BaAu2BAs (I4mm)

BaAu2BAs was derived from BaIr2BAs (I4mm) by replacing Ir by Au.

Our DFT code relaxed the cell in r2SCAN, with our DFT code's soft PAW datasets, plane waves to 500 eV, Gaussian smearing of 0.1 eV. A copy was also relaxed with the hybrid HSE06 (our DFT code).

Computing times, on virtual CPUs of a shared AMD EPYC server
Method | k-points | One run
r2SCAN (our DFT code) | 10×10×10 | 1.7 min on 1 CPU
r2SCAN (VASP) | 10×10×10 | not given
r2SCAN+D3(BJ) (our DFT code) | 10×10×10 | 53 s on 1 CPU
r2SCAN-L (VASP) | 10×10×10 | not given
HSE06 (our DFT code) | 8×8×8 | 71 s on 8 CPUs
HSEsol (our DFT code) | 8×8×8 | 80 s on 6 CPUs
One run is the wall time to compute the 5-atom cell from scratch, at fixed geometry with those k-points, plus any analysis of its bands, orbitals and charges, which differs between methods.

An atom moved by 2.0 Å as the cell relaxed, so its bonds may not be those that it was built with. A machine-learned potential finds that this structure, once disturbed, distorts and gains at least 12 meV per atom. The plasma energy is the unscreened one, from the bands' slopes on the Fermi surface, which was sampled on a fine grid of its own, and not on the k-mesh. It is not the plasmon's energy, which is shifted by transitions between bands. Among metals that have been measured, Drude fits to optical data mostly come within 10% of such values for simple and noble metals. They are up to about 40% lower for transition metals and their compounds, and lower still for strongly correlated ones. The mean over directions is a root mean square, and can be far from the value in any one direction: here the values in the basal plane and along c differ by a factor of up to 3.3. Spin-orbit coupling can matter with Au: in tests on metals with 5d elements, it lowered the plasma energy by 5% typically and 17% at most. The product ρλ of resistivity and mean free path follows from the Fermi surface alone, which was sampled on a fine grid of its own, and not on the k-mesh. It assumes one mean free path λ for all electrons, and gives neither ρ nor λ by itself. The smaller it is, the less resistivity a thin film's or wire's surfaces add. As a guide to real films it is rough: among metals that have been measured, fits to resistivity against thickness match it for some, and are larger for most, at times tenfold. The mean over directions is a harmonic one, and can be far from the value in any one direction: here the values in the basal plane and along c differ by a factor of up to 4.8. Spin-orbit coupling can matter with Au: in tests on W and Pt, it raised ρλ by 10 to 25%. HSE06 tends to make a metal's bands too wide and its moments too large, so a GGA is often nearer to measurement.

The crystal is tetragonal (I4mm). Its primitive cell in extended XYZ format, in Å:
5
Lattice="0 -4.2416 0 -4.2416 0 0 2.1208 -2.1208 -6.6156" pbc="T T T"
B 0 -4.242 -4.528
As 0 -4.242 -6.476
Ba 0 -4.242 -1.065
Au -2.121 -4.242 -3.883
Au 0 -2.121 -3.883

At 0 K, PBEsol in our DFT code finds almost no stiffness against one strain, though HSE06 finds no imaginary vibration at the zone centre.

Property | r2SCAN | HSE06
Formation energy (eV/atom) | −0.323 | −0.245
Volume per atom (Å³) | 23.81 | 23.98
Drude plasma energy (mean over directions), in eV | 2.75 | n/a
Resistivity times mean free path, ρλ (mean over directions), in 10⁻¹⁶ Ω m² | 35.0 | n/a

It has no band gap in r2SCAN. It has none in HSE06 or HSEsol either.